Relaxed structures: Sr2ZnO3

In Sr2ZnO3, a fraction x of the Zn atoms was replaced by Cd. Every composition used one cell of 12 atoms with 2 of these sites, and the atoms and the lattice relaxed.

Sr2ZnO3 (Immm), relaxed in PBEsol (GPAW):
{"group": "Immm", "cell": {"a": 3.459, "b": 3.972, "c": 12.871}, "sites": [["O", "2d", 0, 0.5, 0], ["O", "4i", 0, 0, 0.1577], ["Sr", "4i", 0, 0, 0.3503], ["Zn", "2a", 0, 0, 0]]}

Sr2ZnO3 (started in Immm), relaxed in mBEEF (VASP):
{"group": "C2/m", "cell": {"a": 5.316, "b": 13.069, "c": 3.512, "beta": 131.3}, "sites": [["O", "2d", 0, 0.5, 0.5], ["O", "4g", 0, 0.1573, 0], ["Sr", "4g", 0, 0.3499, 0], ["Zn", "2a", 0, 0, 0]]}

Sr2ZnO3 (Immm), relaxed in AM05 (SIESTA):
{"group": "Immm", "cell": {"a": 3.471, "b": 3.985, "c": 12.912}, "sites": [["O", "2d", 0, 0.5, 0], ["O", "4i", 0, 0, 0.1575], ["Sr", "4i", 0, 0, 0.3502], ["Zn", "2a", 0, 0, 0]]}

Sr4ZnCdO6 (C2/m), unstable to distortion according to a learned potential, relaxed in mBEEF (VASP):
{"group": "C2/m", "cell": {"a": 5.374, "b": 13.483, "c": 5.365, "beta": 98.33}, "sites": [["Cd", "2a", 0, 0, 0], ["O", "4g", 0, 0.1637, 0], ["O", "4h", 0, 0.3373, 0.5], ["O", "4i", 0.2294, 0.5, 0.2652], ["Sr", "4g", 0, 0.3481, 0], ["Sr", "4h", 0, 0.1542, 0.5], ["Zn", "2d", 0, 0.5, 0.5]]}

Sr4ZnCdO6 (C2/m), unstable to distortion according to a learned potential, relaxed in AM05 (SIESTA):
{"group": "C2/m", "cell": {"a": 5.349, "b": 13.24, "c": 5.343, "beta": 99.37}, "sites": [["Cd", "2a", 0, 0, 0], ["O", "4g", 0, 0.1654, 0], ["O", "4h", 0, 0.3401, 0.5], ["O", "4i", 0.2352, 0.5, 0.2649], ["Sr", "4g", 0, 0.3494, 0], ["Sr", "4h", 0, 0.1532, 0.5], ["Zn", "2d", 0, 0.5, 0.5]]}

Sr2CdO3 (Immm), relaxed in PBEsol (GPAW):
{"group": "Immm", "cell": {"a": 3.436, "b": 4.183, "c": 13.392}, "sites": [["Cd", "2a", 0, 0, 0], ["O", "2d", 0, 0.5, 0], ["O", "4i", 0, 0, 0.1666], ["Sr", "4i", 0, 0, 0.3467]]}

Sr2CdO3 (Immm), relaxed in mBEEF (VASP):
{"group": "Immm", "cell": {"a": 3.511, "b": 4.228, "c": 13.568}, "sites": [["Cd", "2a", 0, 0, 0], ["O", "2d", 0, 0.5, 0], ["O", "4i", 0, 0, 0.1666], ["Sr", "4i", 0, 0, 0.346]]}

Sr2CdO3 (Immm), relaxed in AM05 (SIESTA):
{"group": "Immm", "cell": {"a": 3.459, "b": 4.208, "c": 13.436}, "sites": [["Cd", "2a", 0, 0, 0], ["O", "2d", 0, 0.5, 0], ["O", "4i", 0, 0, 0.1666], ["Sr", "4i", 0, 0, 0.3467]]}
